Relaxed structures: W3MoSi8

In W3MoSi8, one Si atom in 16 (next to 5 Si and 5 W) was replaced by Al, Ge or In. All runs used one cell of 24 atoms, in which the atoms and the lattice relaxed.

W3MoSi8 (Pmmm), relaxed in PBE (VASP):
{"group": "Pmmm", "cell": {"a": 3.229, "b": 6.451, "c": 7.868}, "sites": [["Mo", "1d", 0.5, 0, 0.5], ["Si", "2s", 0.5, 0, 0.1657], ["Si", "2t", 0.5, 0.5, 0.1657], ["Si", "4u", 0, 0.2495, 0.3351], ["W", "1h", 0.5, 0.5, 0.5], ["W", "2m", 0, 0.2497, 0]]}

Al substituting for Si (next to 5 Si and 5 W) in W3MoSi8 (Pmmm), 1 in 16, relaxed in PBE (VASP):
24
Lattice="6.4506 0 0 0 -6.4591 0 -3.2253 0 -7.9176" pbc="T T T"
W -3.205 -4.867 -7.896
W -0.02 -4.867 -7.896
W -3.205 -1.592 -7.896
W -0.02 -1.592 -7.896
Si -1.613 -3.23 -6.602
Si 1.613 -3.23 -6.639
Si -1.613 0 -6.598
Si 1.613 0 -6.598
Si 0.002 -4.848 -5.27
Si 3.223 -4.848 -5.27
Si 0.002 -1.611 -5.27
Si 3.223 -1.611 -5.27
W -1.613 -3.23 -3.989
W 1.613 -3.23 -3.972
Mo -1.613 0 -3.958
Mo 1.613 0 -3.952
Si -0.007 -4.844 -2.652
Si 3.232 -4.844 -2.652
Si -0.007 -1.615 -2.652
Si 3.232 -1.615 -2.652
Si 1.613 -3.23 -1.308
Al 4.838 -3.23 -1.336
Si 1.613 0 -1.318
Si 4.838 0 -1.305

Ge substituting for Si (next to 5 Si and 5 W) in W3MoSi8 (Pmmm), 1 in 16, relaxed in PBE (VASP):
24
Lattice="6.4722 0 0 0 -6.4674 0 -3.2361 0 -7.8927" pbc="T T T"
W -3.225 -4.864 -7.881
W -0.011 -4.864 -7.881
W -3.225 -1.603 -7.881
W -0.011 -1.603 -7.881
Si -1.618 -3.234 -6.586
Si 1.618 -3.234 -6.568
Si -1.618 0 -6.574
Si 1.618 0 -6.584
Si -0.005 -4.852 -5.251
Si 3.241 -4.852 -5.251
Si -0.005 -1.616 -5.251
Si 3.241 -1.616 -5.251
W -1.618 -3.234 -3.972
Mo 1.618 0 -3.952
W 1.618 -3.234 -3.944
Mo 4.854 0 -3.94
Si 0.018 -4.872 -2.658
Si 3.218 -4.872 -2.658
Si 0.018 -1.596 -2.658
Si 3.218 -1.596 -2.658
Si 1.618 -3.234 -1.3
Ge 4.854 -3.234 -1.321
Si 1.618 0 -1.299
Si 4.854 0 -1.3

In substituting for Si (next to 5 Si and 5 W) in W3MoSi8 (Pmmm), 1 in 16, relaxed in PBE (VASP):
24
Lattice="6.4919 0 0 0 -6.5023 0 -3.246 0 -7.9875" pbc="T T T"
W -3.2 -4.928 -7.936
W -0.046 -4.928 -7.936
W -3.2 -1.575 -7.936
W -0.046 -1.575 -7.936
Si -1.623 -3.251 -6.664
Si 1.623 -3.251 -6.654
Si 1.623 0 -6.652
Si -1.623 0 -6.625
Si -0.007 -4.877 -5.321
Si 3.253 -4.877 -5.321
Si -0.007 -1.626 -5.321
Si 3.253 -1.626 -5.321
W -1.623 -3.251 -4.084
W 1.623 -3.251 -4.007
Mo 1.623 0 -4.004
Mo 4.869 0 -3.98
Si 0.034 -4.918 -2.71
Si 3.212 -4.918 -2.71
Si 0.034 -1.585 -2.71
Si 3.212 -1.585 -2.71
In 4.869 -3.251 -1.371
Si 1.623 -3.251 -1.305
Si 1.623 0 -1.307
Si 4.869 0 -1.302
